Relaxed structures from a DFT study of P on O's site in Sc2O3 (Ia-3)

They can include metastable forms and reference structures, such as a clean host or a free molecule. Learned potentials proposed many of the starting structures, and made any amorphous part.

A periodic cell (O95PSc64, charge -1), relaxed in r2SCAN:
160
Lattice="-9.8336 -9.8336 0 -9.8336 0 -9.8336 0 -9.8336 -9.8336" pbc="T T T"
O -11.209 -11.115 -18.779
O -13.828 -13.347 -18.379
O -16.049 -15.689 -18.291
Sc -11.973 -9.846 -17.258
Sc -12.659 -14.74 -17.21
Sc -14.765 -12.276 -16.867
Sc -9.803 -7.407 -16.858
O -8.495 -8.928 -16.313
O -16.03 -13.794 -16.158
O -13.488 -10.767 -16.156
O -15.571 -18.357 -16.122
O -10.841 -11.302 -16.11
O -13.823 -16.14 -16.046
O -18.166 -15.993 -15.823
O -11.293 -8.598 -15.804
O -13.358 -13.455 -15.702
Sc -17.026 -17.471 -14.939
Sc -9.812 -9.945 -14.915
Sc -12.292 -16.853 -14.759
Sc -14.731 -14.726 -14.753
Sc -9.836 -14.738 -14.757
Sc -17.212 -12.655 -14.76
Sc -12.309 -11.943 -14.76
Sc -9.768 -5.025 -14.679
O -13.33 -18.386 -13.823
O -16.073 -16.019 -13.84
O -11.231 -13.465 -13.823
O -8.43 -11.139 -13.83
O -13.352 -8.553 -13.801
P -9.105 -8.08 -13.628
O -10.759 -16.143 -13.475
O -15.686 -13.359 -13.462
O -13.817 -11.228 -13.466
O -13.438 -15.687 -13.366
O -8.548 -13.814 -13.362
O -11.125 -10.796 -13.402
O -6.15 -8.904 -13.399
O -18.357 -13.825 -13.342
O -10.914 -6.184 -13.321
Sc -14.736 -17.221 -12.66
Sc -9.833 -12.274 -12.656
Sc -16.858 -14.791 -12.295
Sc -11.929 -14.748 -12.303
Sc -12.606 -9.829 -12.305
Sc -7.74 -9.784 -12.328
Sc -2.8 -9.836 -12.299
Sc -11.985 -4.85 -12.277
Sc -9.827 -17.21 -11.956
Sc -14.737 -12.308 -11.949
Sc -4.94 -12.268 -11.946
Sc -9.927 -7.254 -11.623
O -11.112 -18.728 -11.248
O -8.543 -15.691 -11.246
O -13.453 -13.828 -11.226
O -16.025 -10.788 -11.247
O -6.213 -10.749 -11.236
O -10.769 -13.349 -11.129
O -18.709 -11.234 -11.14
O -8.91 -11.196 -11.136
O -11.18 -8.889 -11.132
O -13.829 -8.445 -11.125
O -3.966 -8.434 -11.136
O -5.857 -6.334 -11.125
O -8.543 -5.76 -11.112
O -10.791 -3.475 -11.111
O -11.225 -16.038 -10.79
O -16.127 -13.485 -10.78
O -6.338 -13.445 -10.777
O -13.334 -11.135 -10.789
O -3.536 -11.103 -10.772
O -8.468 -8.517 -10.682
O -11.33 -6.1 -10.636
Sc -17.194 -11.96 -9.858
Sc -7.394 -11.912 -9.854
Sc -14.735 -9.852 -9.861
Sc -4.934 -9.814 -9.853
Sc -7.382 -16.862 -9.845
Sc -9.831 -14.754 -9.845
Sc -4.938 -14.731 -9.84
Sc -12.284 -12.656 -9.829
Sc -19.65 -9.832 -9.847
Sc -9.845 -9.84 -9.816
Sc -12.34 -7.73 -9.796
Sc -2.443 -7.727 -9.847
Sc -7.372 -7.003 -9.802
Sc -9.851 -4.85 -9.782
Sc -4.902 -4.932 -9.834
Sc -12.314 -2.785 -9.832
O -8.459 -13.437 -8.926
O -11.234 -11.137 -8.877
O -16.126 -8.554 -8.941
O -6.304 -8.533 -8.882
O -13.394 -6.193 -8.884
O -3.504 -6.215 -8.886
O -8.424 -3.627 -8.881
O -8.909 -16.143 -8.584
O -15.657 -11.265 -8.577
O -5.866 -11.216 -8.557
O -0.928 -8.437 -8.583
O -13.791 -13.389 -8.541
O -3.637 -8.898 -8.467
O -10.783 -8.431 -8.524
O -8.909 -6.292 -8.517
O -8.52 -0.965 -8.479
O -11.113 -13.833 -8.434
O -8.552 -10.775 -8.429
O -13.461 -8.909 -8.445
O -6.189 -5.854 -8.425
O -11.141 -3.939 -8.415
Sc -14.745 -7.372 -7.765
Sc -9.824 -2.453 -7.752
Sc -9.833 -12.308 -7.711
Sc -4.894 -7.379 -7.715
Sc -7.718 -14.712 -7.42
Sc -16.807 -9.868 -7.425
Sc -11.935 -9.84 -7.368
Sc -7.027 -9.827 -7.378
Sc -7.719 -4.918 -7.361
Sc -2.772 -4.949 -7.348
Sc -9.839 -7.369 -7.017
Sc -4.896 -2.489 -7.029
O -13.439 -10.807 -6.323
O -8.544 -8.887 -6.316
O -1.242 -5.886 -6.251
O -11.131 -5.846 -6.319
O -6.191 -3.998 -6.308
O -8.902 -13.368 -6.191
O -10.757 -11.219 -6.203
O -5.852 -8.436 -6.203
O -3.938 -6.337 -6.187
O -8.886 -3.513 -6.211
O -6.323 -11.115 -5.856
O -3.505 -3.652 -5.854
O -6.289 -1.318 -5.872
O -11.224 -8.544 -5.85
O -8.443 -6.2 -5.845
Sc -12.263 -11.959 -4.921
Sc -9.828 -9.834 -4.919
Sc -4.914 -9.833 -4.917
Sc -7.374 -7.726 -4.919
Sc -2.398 -7.061 -4.865
Sc -4.899 -4.94 -4.912
Sc -7.359 -2.819 -4.919
Sc -4.892 -0.032 -4.923
O -8.435 -11.128 -3.989
O -6.321 -6.208 -3.983
O -1.355 -3.614 -3.991
O -8.89 -8.445 -3.637
O -5.85 -3.526 -3.632
O -3.954 -1.415 -3.633
O -11.11 -10.768 -3.526
O -6.206 -8.896 -3.529
O -3.668 -5.85 -3.503
Sc -9.826 -12.3 -2.822
Sc -4.918 -7.373 -2.808
Sc -7.718 -9.844 -2.471
Sc -7.024 -4.913 -2.468
O -3.676 -3.933 -1.38
O -5.857 -6.297 -1.294
O -8.428 -8.549 -0.962

A periodic cell (O95PSc64, charge +1), relaxed in r2SCAN:
160
Lattice="-9.8336 -9.8336 0 -9.8336 0 -9.8336 0 -9.8336 -9.8336" pbc="T T T"
O -11.21 -11.118 -18.785
O -13.814 -13.346 -18.403
O -16.032 -15.681 -18.312
Sc -11.989 -9.858 -17.29
Sc -12.648 -14.739 -17.21
Sc -14.755 -12.276 -16.886
Sc -9.813 -7.395 -16.903
O -16.025 -13.788 -16.164
O -13.489 -10.765 -16.162
O -8.511 -8.906 -16.209
O -15.611 -18.309 -16.1
O -10.841 -11.279 -16.1
O -13.822 -16.13 -16.045
O -18.173 -15.965 -15.859
O -11.309 -8.598 -15.836
O -13.355 -13.449 -15.713
Sc -17.056 -17.396 -14.948
Sc -9.89 -9.93 -14.912
Sc -12.303 -16.85 -14.752
Sc -19.579 -14.739 -14.803
Sc -14.721 -14.71 -14.755
Sc -17.183 -12.635 -14.756
Sc -12.328 -11.944 -14.757
Sc -4.936 -9.849 -14.75
Sc -9.841 -14.726 -14.747
O -13.397 -18.379 -13.821
O -16.09 -15.99 -13.845
O -11.235 -13.45 -13.819
O -8.451 -11.001 -13.811
O -13.35 -8.561 -13.815
P -9.416 -7.758 -13.698
O -10.768 -16.132 -13.476
O -15.687 -13.344 -13.461
O -13.82 -11.225 -13.463
O -13.453 -15.686 -13.358
O -18.362 -13.835 -13.368
O -8.544 -13.752 -13.352
O -11.138 -10.777 -13.403
O -6.328 -8.835 -13.421
O -10.611 -6.517 -13.421
Sc -14.763 -17.198 -12.66
Sc -9.852 -12.258 -12.645
Sc -16.86 -14.763 -12.286
Sc -11.938 -14.74 -12.303
Sc -12.62 -9.835 -12.292
Sc -2.813 -9.832 -12.306
Sc -7.718 -9.811 -12.233
Sc -11.953 -4.899 -12.243
Sc -9.831 -17.205 -11.966
Sc -14.745 -12.294 -11.942
Sc -4.921 -12.281 -11.946
Sc -9.854 -7.334 -11.444
O -11.125 -18.722 -11.266
O -8.539 -15.684 -11.267
O -6.225 -10.745 -11.257
O -13.459 -13.817 -11.224
O -16.031 -10.775 -11.235
O -10.777 -13.334 -11.129
O -18.714 -11.239 -11.138
O -8.903 -11.21 -11.115
O -11.164 -8.925 -11.107
O -13.819 -8.443 -11.124
O -3.992 -8.44 -11.148
O -5.854 -6.314 -11.122
O -8.527 -5.773 -11.097
O -10.772 -3.505 -11.113
O -11.227 -16.03 -10.795
O -16.136 -13.468 -10.773
O -6.306 -13.444 -10.778
O -13.344 -11.128 -10.778
O -3.542 -11.113 -10.778
O -8.417 -8.558 -10.673
O -11.307 -6.129 -10.668
Sc -7.373 -16.86 -9.87
Sc -9.834 -14.753 -9.864
Sc -2.455 -7.718 -9.869
Sc -14.734 -14.745 -9.833
Sc -12.297 -12.651 -9.832
Sc -17.196 -11.942 -9.847
Sc -7.385 -11.934 -9.837
Sc -9.859 -9.888 -9.767
Sc -14.75 -9.846 -9.849
Sc -4.924 -9.815 -9.846
Sc -12.353 -7.75 -9.778
Sc -7.327 -6.982 -9.771
Sc -9.826 -4.835 -9.759
Sc -12.296 -2.788 -9.838
O -8.461 -13.439 -8.936
O -11.247 -11.138 -8.857
O -16.136 -8.541 -8.927
O -6.298 -8.532 -8.881
O -13.376 -6.196 -8.887
O -3.51 -6.209 -8.892
O -8.419 -3.613 -8.863
O -8.896 -16.142 -8.603
O -15.671 -11.243 -8.557
O -5.867 -11.215 -8.568
O -0.936 -8.433 -8.6
O -13.802 -13.371 -8.535
O -3.641 -8.893 -8.481
O -10.774 -8.435 -8.517
O -8.903 -6.298 -8.514
O -8.537 -0.933 -8.466
O -11.114 -13.834 -8.439
O -8.55 -10.79 -8.412
O -13.468 -8.909 -8.429
O -6.188 -5.839 -8.412
O -11.13 -3.938 -8.415
Sc -14.743 -7.363 -7.758
Sc -9.848 -12.303 -7.716
Sc -4.902 -7.38 -7.724
Sc -9.82 -2.443 -7.744
Sc -7.686 -14.697 -7.464
Sc -16.834 -9.843 -7.413
Sc -7.028 -9.824 -7.37
Sc -2.784 -4.931 -7.373
Sc -11.952 -9.835 -7.337
Sc -7.716 -4.905 -7.335
Sc -9.838 -7.367 -7
Sc -4.908 -2.468 -7.022
O -13.461 -10.789 -6.288
O -8.544 -8.888 -6.307
O -1.252 -5.886 -6.261
O -11.13 -5.843 -6.309
O -6.197 -3.973 -6.282
O -8.885 -13.342 -6.211
O -10.777 -11.237 -6.189
O -5.851 -8.432 -6.203
O -3.957 -6.328 -6.2
O -8.886 -3.488 -6.193
O -6.316 -11.112 -5.866
O -3.505 -3.644 -5.857
O -6.313 -1.29 -5.868
O -11.232 -8.548 -5.83
O -8.44 -6.187 -5.829
Sc -2.477 -7.094 -4.971
Sc -12.283 -11.967 -4.906
Sc -9.828 -9.841 -4.911
Sc -4.923 -9.837 -4.919
Sc -7.369 -7.719 -4.914
Sc -4.894 -4.914 -4.909
Sc -7.37 -2.776 -4.908
O -8.436 -11.133 -3.985
O -6.279 -6.197 -3.984
O -1.364 -3.71 -3.98
O -8.892 -8.446 -3.64
O -5.844 -3.515 -3.63
O -3.984 -1.396 -3.629
O -11.123 -10.81 -3.517
O -6.201 -8.885 -3.523
O -3.543 -5.886 -3.539
Sc -9.817 -12.308 -2.813
Sc -4.903 -7.379 -2.814
Sc -7.718 -9.839 -2.471
Sc -7.021 -4.904 -2.473
O -3.621 -3.968 -1.424
O -5.839 -6.291 -1.311
O -8.434 -8.545 -0.967
Sc -9.825 -9.826 -0.033
Sc -4.917 -4.909 -0.015

A periodic cell (O95PSc64, charge +3), relaxed in r2SCAN:
160
Lattice="-9.8336 -9.8336 0 -9.8336 0 -9.8336 0 -9.8336 -9.8336" pbc="T T T"
O -11.254 -11.123 -18.756
O -13.832 -13.342 -18.37
O -16.05 -15.672 -18.261
Sc -11.991 -9.907 -17.266
Sc -12.664 -14.736 -17.199
Sc -14.791 -12.276 -16.862
Sc -9.779 -7.326 -16.854
O -8.397 -8.808 -16.187
O -15.594 -18.269 -16.071
O -16.048 -13.789 -16.128
O -10.855 -11.343 -16.143
O -13.492 -10.751 -16.139
O -13.833 -16.109 -16.029
O -18.264 -16.006 -15.669
O -13.367 -13.435 -15.681
Sc -9.242 -10.429 -15.381
O -11.019 -8.722 -15.397
Sc -17.019 -17.457 -14.912
Sc -12.353 -11.946 -14.785
Sc -12.325 -16.84 -14.732
Sc -14.75 -14.704 -14.726
Sc -9.865 -14.726 -14.748
Sc -17.226 -12.608 -14.729
Sc -4.938 -9.855 -14.728
O -13.436 -8.521 -13.85
O -13.434 -18.368 -13.791
O -16.136 -15.994 -13.816
O -11.225 -13.36 -13.768
O -8.349 -11.203 -13.762
P -10.536 -9.011 -13.83
O -11.023 -10.564 -13.512
O -10.794 -16.096 -13.447
O -15.698 -13.319 -13.447
O -13.762 -11.2 -13.445
O -6.389 -8.83 -13.416
O -10.704 -6.219 -13.435
O -13.48 -15.674 -13.328
O -18.395 -13.776 -13.346
O -8.546 -13.834 -13.336
Sc -14.776 -17.176 -12.623
Sc -9.781 -12.358 -12.608
Sc -16.886 -14.718 -12.284
Sc -11.959 -14.732 -12.264
Sc -12.712 -9.753 -12.261
Sc -2.833 -9.813 -12.264
Sc -11.945 -4.858 -12.29
Sc -7.684 -9.928 -12.239
Sc -9.858 -17.186 -11.919
Sc -14.748 -12.28 -11.934
Sc -4.918 -12.298 -11.926
Sc -9.994 -7.315 -11.854
O -11.142 -18.712 -11.163
O -8.558 -15.678 -11.2
O -13.472 -13.796 -11.205
O -16.047 -10.765 -11.223
O -6.213 -10.766 -11.223
O -8.587 -5.853 -11.243
O -10.772 -13.343 -11.101
O -18.745 -11.207 -11.06
O -8.908 -11.239 -11.104
O -11.18 -8.944 -11.107
O -13.828 -8.425 -11.129
O -4.006 -8.415 -11.102
O -5.889 -6.287 -11.123
O -10.785 -3.514 -11.114
O -8.488 -8.528 -10.961
O -16.157 -13.444 -10.764
O -6.32 -13.45 -10.758
O -13.35 -11.103 -10.776
O -3.551 -11.113 -10.762
O -11.271 -6.206 -10.76
O -11.252 -16.023 -10.745
Sc -14.739 -9.835 -9.854
Sc -7.4 -7.025 -9.865
Sc -7.385 -16.839 -9.826
Sc -9.855 -14.74 -9.811
Sc -4.93 -14.736 -9.823
Sc -12.306 -12.63 -9.809
Sc -7.389 -11.952 -9.792
Sc -17.206 -11.941 -9.831
Sc -9.855 -9.841 -9.798
Sc -4.934 -9.818 -9.814
Sc -0.005 -9.806 -9.799
Sc -12.313 -7.739 -9.777
Sc -2.485 -7.711 -9.804
Sc -9.837 -4.926 -9.847
Sc -4.93 -4.91 -9.826
Sc -12.329 -2.812 -9.845
O -8.457 -13.453 -8.88
O -11.242 -11.113 -8.87
O -16.11 -8.52 -8.932
O -6.359 -8.539 -8.913
O -13.36 -6.188 -8.888
O -3.555 -6.205 -8.874
O -8.451 -3.644 -8.913
O -15.672 -11.228 -8.561
O -8.909 -6.318 -8.553
O -8.907 -16.137 -8.519
O -13.821 -13.361 -8.527
O -5.878 -11.213 -8.539
O -10.774 -8.435 -8.509
O -11.15 -4.015 -8.477
O -11.135 -13.813 -8.409
O -8.564 -10.764 -8.425
O -13.468 -8.893 -8.437
O -3.656 -8.902 -8.424
O -0.983 -8.455 -8.409
O -6.235 -5.857 -8.448
O -8.571 -0.931 -8.302
Sc -14.72 -7.333 -7.754
Sc -9.872 -2.552 -7.825
Sc -9.86 -12.275 -7.701
Sc -4.953 -7.367 -7.711
Sc -16.74 -9.81 -7.468
Sc -7.722 -14.703 -7.369
Sc -7.062 -9.81 -7.361
Sc -7.732 -4.925 -7.384
Sc -2.812 -4.936 -7.364
Sc -11.96 -9.821 -7.342
Sc -9.857 -7.355 -7.005
Sc -4.916 -2.479 -7.024
O -13.513 -10.769 -6.291
O -8.577 -8.868 -6.288
O -1.299 -5.946 -6.282
O -11.145 -5.821 -6.288
O -6.19 -4.009 -6.307
O -8.9 -13.327 -6.195
O -10.801 -11.207 -6.181
O -5.894 -8.422 -6.199
O -3.968 -6.337 -6.179
O -8.892 -3.421 -6.188
O -6.341 -11.102 -5.853
O -6.411 -1.279 -5.862
O -11.261 -8.52 -5.828
O -8.464 -6.156 -5.845
O -3.521 -3.635 -5.85
Sc -9.833 -14.695 -4.909
Sc -12.312 -11.925 -4.902
Sc -9.86 -9.808 -4.89
Sc -4.968 -9.818 -4.914
Sc -7.411 -7.705 -4.899
Sc -4.898 -4.94 -4.916
Sc -7.288 -2.919 -4.891
Sc -2.485 -6.986 -4.829
O -6.316 -6.197 -3.969
O -1.407 -3.593 -3.973
O -8.464 -11.094 -3.943
O -8.924 -8.414 -3.599
O -5.819 -3.56 -3.607
O -4.016 -1.377 -3.612
O -11.153 -10.745 -3.497
O -6.241 -8.883 -3.509
O -3.606 -5.859 -3.51
Sc -9.851 -12.255 -2.785
Sc -4.962 -7.365 -2.808
Sc -7.747 -9.812 -2.432
Sc -7.023 -4.931 -2.425
O -3.641 -3.972 -1.391
O -5.865 -6.302 -1.275
O -8.467 -8.528 -0.897

A periodic cell (O95PSc64, atomic moments summing to 0.7 μB), relaxed in r2SCAN:
160
Lattice="-9.8336 -9.8336 0 -9.8336 0 -9.8336 0 -9.8336 -9.8336" pbc="T T T"
O -11.21 -11.121 -18.784
O -13.821 -13.349 -18.391
O -16.041 -15.687 -18.3
Sc -11.977 -9.856 -17.274
Sc -12.654 -14.742 -17.212
Sc -14.76 -12.278 -16.877
Sc -9.808 -7.401 -16.883
O -8.496 -8.919 -16.275
O -16.027 -13.796 -16.161
O -13.485 -10.767 -16.16
O -15.583 -18.34 -16.116
O -10.837 -11.297 -16.108
O -13.821 -16.138 -16.046
O -18.176 -15.991 -15.827
O -11.28 -8.604 -15.806
O -13.355 -13.453 -15.709
Sc -17.024 -17.44 -14.953
Sc -9.835 -9.957 -14.924
Sc -12.294 -16.855 -14.756
Sc -14.724 -14.72 -14.755
Sc -9.836 -14.735 -14.753
Sc -17.2 -12.651 -14.759
Sc -12.318 -11.945 -14.759
Sc -9.766 -4.976 -14.723
O -13.362 -18.385 -13.822
O -16.078 -16.009 -13.844
O -11.231 -13.458 -13.821
O -8.429 -11.077 -13.819
O -13.348 -8.56 -13.808
P -9.203 -7.975 -13.63
O -10.762 -16.139 -13.475
O -15.684 -13.357 -13.461
O -13.814 -11.228 -13.465
O -13.444 -15.69 -13.362
O -18.357 -13.83 -13.351
O -8.544 -13.786 -13.357
O -11.124 -10.788 -13.408
O -6.235 -8.875 -13.414
O -10.796 -6.304 -13.349
Sc -14.747 -17.213 -12.66
Sc -9.838 -12.268 -12.651
Sc -16.859 -14.781 -12.29
Sc -11.93 -14.746 -12.303
Sc -12.607 -9.832 -12.3
Sc -7.73 -9.794 -12.275
Sc -2.805 -9.837 -12.304
Sc -11.952 -4.895 -12.271
Sc -9.826 -17.209 -11.961
Sc -14.737 -12.304 -11.946
Sc -4.926 -12.282 -11.948
Sc -9.895 -7.288 -11.53
O -11.117 -18.726 -11.257
O -8.538 -15.689 -11.256
O -6.223 -10.745 -11.251
O -13.452 -13.825 -11.227
O -16.025 -10.784 -11.245
O -10.768 -13.343 -11.131
O -18.709 -11.238 -11.14
O -8.905 -11.202 -11.126
O -11.172 -8.908 -11.115
O -13.824 -8.446 -11.127
O -3.977 -8.441 -11.142
O -5.853 -6.328 -11.124
O -8.533 -5.765 -11.098
O -10.777 -3.495 -11.114
O -11.224 -16.036 -10.792
O -16.129 -13.48 -10.779
O -6.32 -13.446 -10.78
O -13.336 -11.133 -10.787
O -3.54 -11.111 -10.776
O -8.444 -8.535 -10.681
O -11.317 -6.118 -10.638
Sc -7.375 -16.862 -9.858
Sc -9.829 -14.754 -9.854
Sc -17.191 -11.953 -9.855
Sc -14.739 -9.853 -9.858
Sc -2.449 -7.724 -9.859
Sc -14.731 -14.757 -9.836
Sc -4.924 -14.738 -9.847
Sc -12.287 -12.656 -9.832
Sc -7.387 -11.925 -9.844
Sc -9.852 -9.865 -9.789
Sc -4.928 -9.818 -9.849
Sc -12.349 -7.747 -9.783
Sc -7.348 -6.992 -9.784
Sc -9.836 -4.84 -9.767
Sc -12.306 -2.793 -9.842
O -8.455 -13.441 -8.929
O -11.239 -11.14 -8.867
O -16.128 -8.55 -8.938
O -6.298 -8.534 -8.882
O -13.385 -6.198 -8.885
O -3.506 -6.215 -8.889
O -8.416 -3.621 -8.873
O -8.9 -16.144 -8.59
O -15.658 -11.261 -8.571
O -5.864 -11.218 -8.564
O -0.933 -8.438 -8.589
O -13.793 -13.384 -8.539
O -3.636 -8.898 -8.472
O -10.777 -8.435 -8.518
O -8.906 -6.298 -8.514
O -8.525 -0.952 -8.476
O -11.112 -13.835 -8.438
O -8.549 -10.786 -8.421
O -13.464 -8.914 -8.437
O -6.185 -5.847 -8.419
O -11.135 -3.938 -8.415
Sc -14.742 -7.369 -7.765
Sc -9.818 -2.451 -7.754
Sc -9.839 -12.311 -7.712
Sc -4.894 -7.379 -7.715
Sc -7.705 -14.709 -7.437
Sc -16.812 -9.864 -7.426
Sc -11.939 -9.839 -7.353
Sc -7.025 -9.828 -7.375
Sc -2.775 -4.946 -7.358
Sc -7.718 -4.916 -7.348
Sc -9.837 -7.37 -7.006
Sc -4.898 -2.485 -7.025
O -13.448 -10.801 -6.307
O -8.542 -8.89 -6.311
O -1.245 -5.888 -6.26
O -11.131 -5.844 -6.314
O -6.193 -3.99 -6.297
O -8.896 -13.367 -6.198
O -10.765 -11.231 -6.195
O -5.85 -8.436 -6.203
O -3.939 -6.338 -6.189
O -8.885 -3.501 -6.203
O -6.319 -11.118 -5.862
O -3.503 -3.652 -5.856
O -6.298 -1.309 -5.872
O -11.227 -8.548 -5.838
O -8.441 -6.196 -5.836
Sc -12.272 -11.966 -4.913
Sc -9.827 -9.839 -4.914
Sc -4.918 -9.837 -4.919
Sc -7.372 -7.724 -4.916
Sc -2.417 -7.075 -4.898
Sc -4.894 -4.933 -4.911
Sc -7.36 -2.803 -4.914
Sc -4.91 -0.029 -4.921
O -8.434 -11.133 -3.988
O -6.301 -6.206 -3.985
O -1.362 -3.655 -3.985
O -8.89 -8.448 -3.638
O -5.845 -3.524 -3.632
O -3.969 -1.407 -3.632
O -11.115 -10.789 -3.522
O -6.202 -8.893 -3.527
O -3.614 -5.864 -3.519
Sc -9.82 -12.305 -2.818
Sc -4.909 -7.376 -2.814
Sc -7.718 -9.843 -2.472
Sc -7.02 -4.912 -2.473
O -3.644 -3.957 -1.406
O -5.847 -6.296 -1.303
O -8.431 -8.549 -0.963
Sc -9.821 -9.833 -0.025

A periodic cell (O95PSc64, charge +2, atomic moments summing to 0.6 μB), relaxed in r2SCAN:
160
Lattice="-9.8336 -9.8336 0 -9.8336 0 -9.8336 0 -9.8336 -9.8336" pbc="T T T"
O -11.212 -11.122 -18.791
O -13.821 -13.352 -18.397
O -16.044 -15.687 -18.29
Sc -12.013 -9.871 -17.304
Sc -12.651 -14.744 -17.21
Sc -14.772 -12.289 -16.883
Sc -9.844 -7.405 -16.894
O -16.045 -13.809 -16.154
O -13.502 -10.779 -16.168
O -8.506 -8.903 -16.154
O -15.607 -18.299 -16.097
O -10.859 -11.303 -16.115
O -13.823 -16.137 -16.049
O -11.337 -8.615 -15.849
O -18.25 -16.011 -15.734
O -13.367 -13.46 -15.71
Sc -9.902 -9.986 -14.964
Sc -17.002 -17.459 -14.937
Sc -12.299 -16.854 -14.756
Sc -14.727 -14.722 -14.757
Sc -9.845 -14.726 -14.753
Sc -17.186 -12.633 -14.75
Sc -12.346 -11.954 -14.76
O -13.395 -18.382 -13.821
O -16.105 -16.008 -13.842
O -11.238 -13.442 -13.816
O -8.457 -10.993 -13.814
O -13.366 -8.562 -13.824
P -9.534 -7.764 -13.752
O -10.769 -16.129 -13.478
O -15.69 -13.346 -13.464
O -13.82 -11.225 -13.467
O -13.457 -15.69 -13.358
O -18.382 -13.837 -13.376
O -8.548 -13.75 -13.355
O -11.127 -10.75 -13.423
O -6.332 -8.841 -13.425
O -10.611 -6.55 -13.433
Sc -14.751 -17.195 -12.653
Sc -9.853 -12.263 -12.647
Sc -16.852 -14.743 -12.293
Sc -11.937 -14.741 -12.303
Sc -12.629 -9.832 -12.304
Sc -2.811 -9.833 -12.304
Sc -7.687 -9.854 -12.221
Sc -11.984 -4.88 -12.233
Sc -9.833 -17.203 -11.967
Sc -14.745 -12.288 -11.944
Sc -4.921 -12.29 -11.948
Sc -9.827 -7.302 -11.426
O -11.127 -18.719 -11.266
O -6.213 -10.763 -11.252
O -8.543 -15.683 -11.248
O -13.458 -13.811 -11.23
O -16.032 -10.769 -11.237
O -11.133 -8.903 -11.162
O -10.77 -13.337 -11.126
O -18.715 -11.237 -11.133
O -8.894 -11.222 -11.118
O -13.812 -8.442 -11.132
O -3.996 -8.443 -11.148
O -5.852 -6.303 -11.129
O -8.522 -5.769 -11.12
O -10.783 -3.502 -11.114
O -11.227 -16.029 -10.791
O -16.138 -13.458 -10.776
O -6.311 -13.452 -10.779
O -13.341 -11.122 -10.784
O -3.543 -11.117 -10.78
O -8.401 -8.558 -10.715
O -11.295 -6.128 -10.684
Sc -7.378 -16.863 -9.861
Sc -9.837 -14.756 -9.854
Sc -17.194 -11.935 -9.85
Sc -14.749 -9.843 -9.854
Sc -2.458 -7.715 -9.871
Sc -14.734 -14.738 -9.84
Sc -4.935 -14.745 -9.838
Sc -12.296 -12.648 -9.839
Sc -7.383 -11.953 -9.825
Sc -9.853 -9.888 -9.785
Sc -4.921 -9.822 -9.843
Sc -12.349 -7.748 -9.795
Sc -7.314 -6.979 -9.777
Sc -9.826 -4.821 -9.764
Sc -12.306 -2.788 -9.832
O -8.446 -13.46 -8.909
O -11.24 -11.132 -8.875
O -16.136 -8.543 -8.921
O -6.306 -8.534 -8.891
O -13.374 -6.2 -8.898
O -3.517 -6.207 -8.899
O -8.42 -3.608 -8.871
O -8.899 -16.149 -8.56
O -15.675 -11.235 -8.557
O -5.87 -11.219 -8.568
O -0.943 -8.437 -8.599
O -13.805 -13.363 -8.542
O -3.65 -8.89 -8.484
O -10.768 -8.434 -8.544
O -8.904 -6.298 -8.536
O -8.543 -0.923 -8.454
O -11.117 -13.828 -8.437
O -8.553 -10.788 -8.426
O -13.462 -8.908 -8.44
O -6.192 -5.835 -8.421
O -11.132 -3.945 -8.421
Sc -14.732 -7.362 -7.769
Sc -9.823 -2.452 -7.758
Sc -9.85 -12.293 -7.73
Sc -4.916 -7.38 -7.736
Sc -7.713 -14.732 -7.425
Sc -16.837 -9.851 -7.419
Sc -11.947 -9.833 -7.35
Sc -7.033 -9.825 -7.374
Sc -2.8 -4.921 -7.387
Sc -7.718 -4.904 -7.341
Sc -9.838 -7.365 -7.013
Sc -4.91 -2.466 -7.027
O -13.46 -10.783 -6.295
O -8.549 -8.887 -6.314
O -1.281 -5.891 -6.262
O -11.131 -5.844 -6.313
O -6.202 -3.967 -6.287
O -8.892 -13.343 -6.219
O -10.777 -11.241 -6.197
O -5.855 -8.436 -6.21
O -3.989 -6.317 -6.215
O -8.888 -3.483 -6.199
O -6.328 -11.119 -5.87
O -3.511 -3.64 -5.86
O -6.311 -1.283 -5.868
O -11.233 -8.547 -5.847
O -8.444 -6.186 -5.843
Sc -9.798 -14.661 -5
Sc -2.542 -7.097 -5.014
Sc -12.289 -11.959 -4.913
Sc -9.83 -9.838 -4.915
Sc -4.936 -9.842 -4.926
Sc -7.375 -7.718 -4.92
Sc -4.909 -4.904 -4.909
Sc -7.373 -2.776 -4.913
Sc -4.915 -0.028 -4.917
O -8.441 -11.133 -3.982
O -6.287 -6.195 -3.983
O -1.391 -3.706 -3.968
O -8.896 -8.444 -3.643
O -3.543 -5.89 -3.55
O -5.851 -3.513 -3.631
O -3.987 -1.399 -3.632
O -11.126 -10.808 -3.522
O -6.207 -8.885 -3.529
Sc -9.822 -12.295 -2.805
Sc -4.915 -7.379 -2.815
Sc -7.722 -9.833 -2.473
Sc -7.03 -4.907 -2.47
O -3.636 -3.974 -1.414
O -5.847 -6.299 -1.303
O -8.436 -8.542 -0.964
Sc -9.83 -9.822 -0.034
